Relaxed structures: YSc6InN8

In YSc6InN8 at 12 GPa, every Sc atom was replaced by Al or Ga. Each began in the structure of YSc6InN8, and the atoms and the lattice relaxed at 12 GPa within its symmetry.

YAl6InN8 (C2/m), at 12 GPa, relaxed in PBE (VASP):
{"group": "C2/m", "cell": {"a": 9.323, "b": 4.331, "c": 8.532, "beta": 117.2}, "sites": [["Al", "4i", 0.0005, 0.5, 0.247], ["Al", "4i", 0.2483, 0.5, 0.1211], ["Al", "4i", 0.2495, 0.5, 0.6286], ["In", "2a", 0, 0, 0], ["N", "2b", 0, 0.5, 0], ["N", "2d", 0, 0.5, 0.5], ["N", "4i", 0.0014, 0, 0.2455], ["N", "4i", 0.2298, 0.5, 0.3627], ["N", "4i", 0.2307, 0.5, 0.8671], ["Y", "2c", 0, 0, 0.5]]}

YGa6InN8 (C2/m), at 12 GPa, relaxed in PBE (VASP):
{"group": "C2/m", "cell": {"a": 9.554, "b": 4.459, "c": 8.776, "beta": 117.33}, "sites": [["Ga", "4i", 0.0006, 0.5, 0.2477], ["Ga", "4i", 0.2488, 0.5, 0.122], ["Ga", "4i", 0.2491, 0.5, 0.6274], ["In", "2a", 0, 0, 0], ["N", "2b", 0, 0.5, 0], ["N", "2d", 0, 0.5, 0.5], ["N", "4i", 0.0013, 0, 0.2441], ["N", "4i", 0.2319, 0.5, 0.3649], ["N", "4i", 0.2332, 0.5, 0.8674], ["Y", "2c", 0, 0, 0.5]]}
